Monoclinic AuRuNiSi3 from first principles

This crystal was derived from PtPdNiSi3 (Pm; itself made from NiSi by substitution) by replacing Pd by Ru, then replacing Pt by Au.

Method
We optimised the atoms and lattice with plane-wave PBEsol in our DFT code, keeping the symmetry. For comparison we relaxed it with the hybrid HSE06 (our DFT code) and the machine-learned potential MACE-MPA-0.

Computing times, on virtual CPUs of a shared Intel Xeon server
Method | k-points | One run
PBEsol (our DFT code) | 7×11×3 | 4.2 min on 2 CPUs
TM (VASP) | 7×11×3 | not given
HISS (our DFT code) | 7×10×3 | 6 min on 6 CPUs
HSE06 (our DFT code) | 7×10×3 | 2.7 min on 12 CPUs
MACE-MPA-0 | n/a | 1 s on 1 CPU
One run is the wall time to compute the 12-atom cell from scratch, at fixed geometry with those k-points, plus any analysis of its bands, orbitals and charges, which differs between methods.

The properties listed below are for a state with no moment on Ni. HSE06 tends to make a metal's bands too wide and its moments too large, so a GGA is often nearer to measurement. The density of states is a broadened average over interpolated bands, and can be 20% or more from the value at the Fermi level itself.

Structure
data_AuRuNiSi3
_symmetry_space_group_name_H-M 'Pm'
_symmetry_Int_Tables_number 6
_cell_length_a 4.921
_cell_length_b 3.141
_cell_length_c 10.447
_cell_angle_alpha 90
_cell_angle_beta 90.55
_cell_angle_gamma 90
loop_
_atom_site_label
_atom_site_fract_x
_atom_site_fract_y
_atom_site_fract_z
Si1 0.8412 0 0.9667
Si2 0.1521 0.5 0.8283
Si3 0.8361 0 0.6729
Si4 0.1425 0.5 0.5248
Si5 0.8353 0 0.3616
Si6 0.16 0.5 0.1386
Ni1 0.6772 0.5 0.8242
Ni2 0.6723 0.5 0.5081
Ru1 0.3413 0 0.9872
Ru2 0.3386 0 0.6721
Au1 0.3294 0 0.3437
Au2 0.674 0.5 0.1717

Stability
At 0 K, MACE-MPA-0 finds no imaginary vibration in a supercell of 48 atoms.

Properties
Method | Formation energy (eV/atom) | Volume per atom (Å³) | Bulk modulus (GPa) | Density of states within 0.4 eV of E_F (states/eV per atom)
PBEsol | −0.356 | 13.45 | n/a | 0.33
HSE06 | −0.322 | 13.50 | n/a | 0.24
MACE-MPA-0 | −0.279 | 13.80 | 143 | n/a

It has no band gap in PBEsol. It has none in HISS or HSE06 either. r2SCAN in our DFT code has no result, as it relaxes the crystal to another structure.